Cubic Ni2Sn2O7 from first principles

The starting structure is that of Bi2Ir2O7 (Fd-3m), with Ir replaced by Ni, and Bi replaced by Sn.

Method
VASP relaxed the atoms and the lattice in PBE+U, with PBE PAW potentials (O, Ni_pv, Sn_d), a 520 eV cutoff, Gaussian smearing of 0.05 eV, U = 6.2 eV on Ni d and 4×4×4 k-points along the computed cell's own vectors. r2SCAN was run once at that geometry, with no U, from the same starting spins. The spins are collinear and spin–orbit coupling is left out, so no moment has an orbital part. An atom's moment is the part within a sphere round it, so the atoms' moments needn't add up to the cell's. In a test, such moments on V to Ni lay typically 0.2 to 0.4 μB from measured ordered moments. In a test, a search of spin orders like the one below ended with antiparallel spins for three in four known antiferromagnets, and with parallel ones for seven in eight ferromagnets.

Computing times, on virtual CPUs of a shared Intel Xeon server
Method | k-points | Work | Runs | Total CPU time
PBE+U (VASP) | 4×4×4 | 1 cell of 22 atoms, relaxed | 10 | 5.7 h
r2SCAN (VASP) | 4×4×4 | 1 cell of 22 atoms, fixed geometry | 1 | 24 min
A total includes any relaxation, mostly from another method's geometry, and further runs for band edges, spin states, other properties or references, whose cells and meshes can differ.

A machine-learned potential finds that the relaxed structure, once disturbed, distorts and gains about 20 meV per atom or more. In a metal, r2SCAN tends to overstate moments. The PBE+U formation energy is against the pure elements, each relaxed by the same method but with no U on Ni. It includes the fitted corrections of Wang et al. (2021) that the Materials Project uses: −0.687 eV for each O and −2.541 eV for each Ni. In a test on known compounds, such values lay typically 0.05 eV per atom from measured enthalpies, and over 0.18 in one case of ten. It doesn't show whether the crystal is stable against other compounds.

Structure
The crystal is cubic, Fd-3m (No. 227, origin choice 1), with a = 9.825 Å. These and the sites are of the conventional cell, and the computed one has 22 atoms.

Element | Site | Position | Spin moment in PBE+U (μB) | Spin moment in r2SCAN (μB)
O | 48f | 0, 0, 0.2734 | −0.16 | −0.04
O | 8a | 0, 0, 0 | 0.01 | 0.01
Ni | 16d | 0.1250, 0.1250, 0.6250 | 1.52 | 1.11
Sn | 16c | 0.1250, 0.1250, 0.1250 | 0.02 | 0.01

Results
Net spin moment of the 22-atom cell: PBE+U gives 4.00 μB, r2SCAN gives 4.00 μB
Formation energy: PBE+U gives −1.431 eV/atom
Volume: PBE+U gives 10.78 Å³ per atom

In PBE+U the state given has parallel spins, and no gap or one of under 0.1 eV. Its spins started with sizes of 1 μB on Ni. The crystal was first relaxed from a start with parallel spins, and two other patterns of signs were then tried at that geometry. The first state is the one given. The nearest other had antiparallel spins that don't cancel, with a net moment of 0.37 μB for this cell, and lay 150 meV per atom of Ni above it. An order that wasn't tried may lie lower. The relaxation kept the symmetry of the atoms and their starting spins. Any distortions of under 0.02 Å were then averaged out.